Relaxed structures: MoVS4

Biaxial strain was applied to MoVS4 in the (0001) plane. Positive strain is tensile. The atoms and the rest of the lattice relaxed, so that the only stress is the imposed one.

MoVS4 (P-6m2), +1% biaxial strain in the (0001) plane, spin-polarized, relaxed in rev-vdW-DF2 (VASP):
{"group": "P-6m2", "cell": {"a": 3.196, "c": 12.022}, "sites": [["Mo", "1c", "1/3", "2/3", 0], ["S", "2g", 0, 0, 0.1295], ["S", "2h", "1/3", "2/3", 0.3775], ["V", "1b", 0, 0, 0.5]]}

MoVS4 (P-6m2), +2% biaxial strain in the (0001) plane, spin-polarized, relaxed in rev-vdW-DF2 (VASP):
{"group": "P-6m2", "cell": {"a": 3.228, "c": 11.978}, "sites": [["Mo", "1c", "1/3", "2/3", 0], ["S", "2g", 0, 0, 0.1291], ["S", "2h", "1/3", "2/3", 0.3777], ["V", "1b", 0, 0, 0.5]]}

MoVS4 (P-6m2), +3% biaxial strain in the (0001) plane, spin-polarized, relaxed in rev-vdW-DF2 (VASP):
{"group": "P-6m2", "cell": {"a": 3.259, "c": 11.935}, "sites": [["Mo", "1c", "1/3", "2/3", 0], ["S", "2g", 0, 0, 0.1288], ["S", "2h", "1/3", "2/3", 0.3779], ["V", "1b", 0, 0, 0.5]]}

MoVS4 (P-6m2), +3% biaxial strain in the (0001) plane, other dimensions held, spin-polarized, relaxed in rev-vdW-DF2 (VASP):
{"group": "P-6m2", "cell": {"a": 3.259, "c": 12.07}, "sites": [["Mo", "1c", "1/3", "2/3", 0], ["S", "2g", 0, 0, 0.1274], ["S", "2h", "1/3", "2/3", 0.3791], ["V", "1b", 0, 0, 0.5]]}
